Relaxed structures: Sc4Ge2O

In Sc4Ge2O, one Ge atom in 10 was replaced by Al, Si or Sb. All runs used one cell of 35 atoms, in which the atoms and the lattice relaxed.

Sc4Ge2O (I4/mmm), relaxed in PBEsol:
{"group": "I4/mmm", "cell": {"a": 4.125, "c": 14.501}, "sites": [["Ge", "4e", 0, 0, 0.3609], ["O", "2a", 0, 0, 0], ["Sc", "4c", 0, 0.5, 0], ["Sc", "4e", 0, 0, 0.171]]}

Sc4Ge2O (I4/mmm), relaxed in HSE12s:
{"group": "I4/mmm", "cell": {"a": 4.127, "c": 14.862}, "sites": [["Ge", "4e", 0, 0, 0.3621], ["O", "2a", 0, 0, 0], ["Sc", "4c", 0, 0.5, 0], ["Sc", "4e", 0, 0, 0.1744]]}

Sc4Ge2O (I4/mmm), relaxed in HSE06:
{"group": "I4/mmm", "cell": {"a": 4.131, "c": 14.848}, "sites": [["Ge", "4e", 0, 0, 0.3619], ["O", "2a", 0, 0, 0], ["Sc", "4c", 0, 0.5, 0], ["Sc", "4e", 0, 0, 0.1742]]}

Al substituting for Ge in Sc4Ge2O (I4/mmm), 1 in 10, relaxed in r2SCAN:
{"group": "I4", "cell": {"a": 9.298, "c": 14.744}, "sites": [["Al", "2a", 0, 0, 0.9587], ["Ge", "2a", 0, 0, 0.2388], ["Ge", "8c", 0.0999, 0.3007, 0.7387], ["Ge", "8c", 0.1002, 0.2992, 0.4614], ["O", "2a", 0, 0, 0.603], ["O", "8c", 0.1002, 0.3004, 0.1016], ["Sc", "2a", 0, 0, 0.4273], ["Sc", "2a", 0, 0, 0.7677], ["Sc", "4b", 0, 0.5, 0.1009], ["Sc", "8c", 0.0989, 0.7993, 0.6004], ["Sc", "8c", 0.0991, 0.2988, 0.2721], ["Sc", "8c", 0.1004, 0.7995, 0.0992], ["Sc", "8c", 0.1012, 0.3041, 0.9274]]}

Al substituting for Ge in Sc4Ge2O (I4/mmm), 1 in 10, relaxed in PBEsol:
{"group": "I4", "cell": {"a": 9.239, "c": 14.54}, "sites": [["Al", "2a", 0, 0, 0.9584], ["Ge", "2a", 0, 0, 0.2392], ["Ge", "8c", 0.0998, 0.3002, 0.7391], ["Ge", "8c", 0.101, 0.2995, 0.461], ["O", "2a", 0, 0, 0.6007], ["O", "8c", 0.1001, 0.3003, 0.1006], ["Sc", "2a", 0, 0, 0.4296], ["Sc", "2a", 0, 0, 0.7659], ["Sc", "4b", 0, 0.5, 0.1008], ["Sc", "8c", 0.0992, 0.7995, 0.6003], ["Sc", "8c", 0.0996, 0.299, 0.2707], ["Sc", "8c", 0.1005, 0.7992, 0.0998], ["Sc", "8c", 0.1017, 0.3056, 0.9296]]}

Al substituting for Ge in Sc4Ge2O (I4/mmm), 1 in 10, relaxed in HSE12s (doubtful: the cells may differ in a second way, such as a distortion that only some of them made, so their differences needn't come from the stated change):
{"group": "I4", "cell": {"a": 9.245, "c": 14.924}, "sites": [["Al", "2a", 0, 0, 0.9585], ["Ge", "2a", 0, 0, 0.2341], ["Ge", "8c", 0.0988, 0.2949, 0.463], ["Ge", "8c", 0.1013, 0.3042, 0.7383], ["O", "2a", 0, 0, 0.6194], ["O", "8c", 0.1005, 0.3009, 0.0971], ["Sc", "2a", 0, 0, 0.4196], ["Sc", "2a", 0, 0, 0.7694], ["Sc", "4b", 0, 0.5, 0.1011], ["Sc", "8c", 0.0987, 0.7997, 0.6017], ["Sc", "8c", 0.099, 0.2984, 0.2747], ["Sc", "8c", 0.1008, 0.7987, 0.0978], ["Sc", "8c", 0.1024, 0.3061, 0.9266]]}

Al substituting for Ge in Sc4Ge2O (I4/mmm), 1 in 10, relaxed in HSE06 (doubtful: the cells may differ in a second way, such as a distortion that only some of them made, so their differences needn't come from the stated change):
{"group": "I4", "cell": {"a": 9.251, "c": 14.919}, "sites": [["Al", "2a", 0, 0, 0.9583], ["Ge", "2a", 0, 0, 0.2337], ["Ge", "8c", 0.0988, 0.2943, 0.4629], ["Ge", "8c", 0.1015, 0.3044, 0.7387], ["O", "2a", 0, 0, 0.6205], ["O", "8c", 0.1004, 0.301, 0.0962], ["Sc", "2a", 0, 0, 0.4192], ["Sc", "2a", 0, 0, 0.7695], ["Sc", "4b", 0, 0.5, 0.1013], ["Sc", "8c", 0.0982, 0.7995, 0.6018], ["Sc", "8c", 0.0989, 0.2987, 0.2749], ["Sc", "8c", 0.1013, 0.7983, 0.0976], ["Sc", "8c", 0.1023, 0.3073, 0.9271]]}

Si substituting for Ge in Sc4Ge2O (I4/mmm), 1 in 10, relaxed in r2SCAN:
{"group": "I4", "cell": {"a": 9.271, "c": 14.712}, "sites": [["Ge", "2a", 0, 0, 0.04], ["Ge", "8c", 0.0996, 0.2995, 0.5385], ["Ge", "8c", 0.0999, 0.301, 0.2611], ["O", "2a", 0, 0, 0.3959], ["O", "8c", 0.1003, 0.3, 0.9011], ["Sc", "2a", 0, 0, 0.2284], ["Sc", "2a", 0, 0, 0.5745], ["Sc", "4b", 0, 0.5, 0.3996], ["Sc", "8c", 0.0988, 0.2958, 0.7271], ["Sc", "8c", 0.099, 0.8015, 0.8997], ["Sc", "8c", 0.0998, 0.3004, 0.0726], ["Sc", "8c", 0.1007, 0.8004, 0.3999], ["Si", "2a", 0, 0, 0.7625]]}

Si substituting for Ge in Sc4Ge2O (I4/mmm), 1 in 10, relaxed in PBEsol:
{"group": "I4", "cell": {"a": 9.219, "c": 14.494}, "sites": [["Ge", "2a", 0, 0, 0.2396], ["Ge", "8c", 0.0998, 0.3004, 0.4608], ["Ge", "8c", 0.0999, 0.3, 0.739], ["O", "2a", 0, 0, 0.5985], ["O", "8c", 0.1002, 0.3, 0.1006], ["Sc", "2a", 0, 0, 0.4295], ["Sc", "2a", 0, 0, 0.7725], ["Sc", "4b", 0, 0.5, 0.0996], ["Sc", "8c", 0.0991, 0.2966, 0.9289], ["Sc", "8c", 0.0993, 0.8011, 0.0994], ["Sc", "8c", 0.0998, 0.3001, 0.2709], ["Sc", "8c", 0.1004, 0.8002, 0.6001], ["Si", "2a", 0, 0, 0.962]]}

Si substituting for Ge in Sc4Ge2O (I4/mmm), 1 in 10, relaxed in HSE12s (doubtful: the cells may differ in a second way, such as a distortion that only some of them made, so their differences needn't come from the stated change):
{"group": "I4", "cell": {"a": 9.213, "c": 14.906}, "sites": [["Ge", "2a", 0, 0, 0.2406], ["Ge", "8c", 0.0982, 0.2952, 0.7367], ["Ge", "8c", 0.1009, 0.3052, 0.4612], ["O", "2a", 0, 0, 0.578], ["O", "8c", 0.1007, 0.3002, 0.1069], ["Sc", "2a", 0, 0, 0.4274], ["Sc", "2a", 0, 0, 0.7822], ["Sc", "4b", 0, 0.5, 0.0994], ["Sc", "8c", 0.0988, 0.2933, 0.9239], ["Sc", "8c", 0.0991, 0.8009, 0.1016], ["Sc", "8c", 0.1008, 0.8009, 0.5981], ["Sc", "8c", 0.102, 0.3022, 0.273], ["Si", "2a", 0, 0, 0.9675]]}

Si substituting for Ge in Sc4Ge2O (I4/mmm), 1 in 10, relaxed in HSE06 (doubtful: the cells may differ in a second way, such as a distortion that only some of them made, so their differences needn't come from the stated change):
{"group": "I4", "cell": {"a": 9.223, "c": 14.889}, "sites": [["Ge", "2a", 0, 0, 0.2414], ["Ge", "8c", 0.0981, 0.2958, 0.7367], ["Ge", "8c", 0.1008, 0.3049, 0.4611], ["O", "2a", 0, 0, 0.58], ["O", "8c", 0.1008, 0.3, 0.1062], ["Sc", "2a", 0, 0, 0.4278], ["Sc", "2a", 0, 0, 0.7812], ["Sc", "4b", 0, 0.5, 0.0989], ["Sc", "8c", 0.0982, 0.2915, 0.9241], ["Sc", "8c", 0.0983, 0.8018, 0.1018], ["Sc", "8c", 0.1017, 0.8011, 0.5981], ["Sc", "8c", 0.1024, 0.3023, 0.2732], ["Si", "2a", 0, 0, 0.9669]]}

Sb substituting for Ge in Sc4Ge2O (I4/mmm), 1 in 10, relaxed in r2SCAN:
{"group": "I4", "cell": {"a": 9.284, "c": 14.858}, "sites": [["Ge", "2a", 0, 0, 0.2387], ["Ge", "8c", 0.1002, 0.3001, 0.7387], ["Ge", "8c", 0.1019, 0.2987, 0.462], ["O", "2a", 0, 0, 0.6019], ["O", "8c", 0.0996, 0.3002, 0.1], ["Sb", "2a", 0, 0, 0.9557], ["Sc", "2a", 0, 0, 0.4261], ["Sc", "2a", 0, 0, 0.7636], ["Sc", "4b", 0, 0.5, 0.1013], ["Sc", "8c", 0.0984, 0.7988, 0.5997], ["Sc", "8c", 0.0998, 0.3004, 0.274], ["Sc", "8c", 0.1014, 0.7983, 0.1024], ["Sc", "8c", 0.1026, 0.3142, 0.926]]}

Sb substituting for Ge in Sc4Ge2O (I4/mmm), 1 in 10, relaxed in PBEsol:
{"group": "I4", "cell": {"a": 9.236, "c": 14.613}, "sites": [["Ge", "2a", 0, 0, 0.2393], ["Ge", "8c", 0.1, 0.2996, 0.7389], ["Ge", "8c", 0.102, 0.2994, 0.4616], ["O", "2a", 0, 0, 0.5991], ["O", "8c", 0.0997, 0.3002, 0.1002], ["Sb", "2a", 0, 0, 0.9552], ["Sc", "2a", 0, 0, 0.4288], ["Sc", "2a", 0, 0, 0.7621], ["Sc", "4b", 0, 0.5, 0.1014], ["Sc", "8c", 0.0991, 0.7992, 0.5995], ["Sc", "8c", 0.1003, 0.3006, 0.2722], ["Sc", "8c", 0.101, 0.7987, 0.1026], ["Sc", "8c", 0.1027, 0.3122, 0.9281]]}

Sb substituting for Ge in Sc4Ge2O (I4/mmm), 1 in 10, relaxed in HSE12s:
{"group": "I4", "cell": {"a": 9.233, "c": 15.021}, "sites": [["Ge", "2a", 0, 0, 0.2356], ["Ge", "8c", 0.1009, 0.3021, 0.7382], ["Ge", "8c", 0.1013, 0.2959, 0.4634], ["O", "2a", 0, 0, 0.6119], ["O", "8c", 0.0995, 0.3003, 0.0965], ["Sb", "2a", 0, 0, 0.9559], ["Sc", "2a", 0, 0, 0.4211], ["Sc", "2a", 0, 0, 0.7651], ["Sc", "4b", 0, 0.5, 0.1013], ["Sc", "8c", 0.0977, 0.7986, 0.6006], ["Sc", "8c", 0.0995, 0.3005, 0.2765], ["Sc", "8c", 0.1017, 0.7982, 0.1014], ["Sc", "8c", 0.1027, 0.3159, 0.9254]]}

Sb substituting for Ge in Sc4Ge2O (I4/mmm), 1 in 10, relaxed in HSE06:
{"group": "I4", "cell": {"a": 9.244, "c": 14.988}, "sites": [["Ge", "2a", 0, 0, 0.2381], ["Ge", "8c", 0.1003, 0.3003, 0.7378], ["Ge", "8c", 0.1018, 0.298, 0.463], ["O", "2a", 0, 0, 0.6042], ["O", "8c", 0.0995, 0.3001, 0.0998], ["Sb", "2a", 0, 0, 0.9562], ["Sc", "2a", 0, 0, 0.4245], ["Sc", "2a", 0, 0, 0.7649], ["Sc", "4b", 0, 0.5, 0.101], ["Sc", "8c", 0.0976, 0.7984, 0.5997], ["Sc", "8c", 0.099, 0.3014, 0.2755], ["Sc", "8c", 0.1013, 0.7991, 0.1023], ["Sc", "8c", 0.1015, 0.3157, 0.9244]]}
